Relaxed structures: AuSbW2O8

In AuSbW2O8, every W atom was replaced by Mo or Te. Each began in the structure of AuSbW2O8, and the atoms and the lattice relaxed within its symmetry.

AuSbTe2O8 (P2), held on the lattice of AuSbW2O8, relaxed in PBEsol (VASP):
{"group": "P2", "cell": {"a": 5.106, "b": 5.754, "c": 5.423, "beta": 90.21}, "sites": [["Au", "1c", 0.5, 0.3152, 0], ["O", "2e", 0.1303, 0.3795, 0.7469], ["O", "2e", 0.1769, 0.9039, 0.6976], ["O", "2e", 0.3222, 0.1067, 0.3094], ["O", "2e", 0.3614, 0.6316, 0.2556], ["Sb", "1a", 0, 0.6368, 0], ["Te", "1b", 0, 0.1673, 0.5], ["Te", "1d", 0.5, 0.8372, 0.5]]}
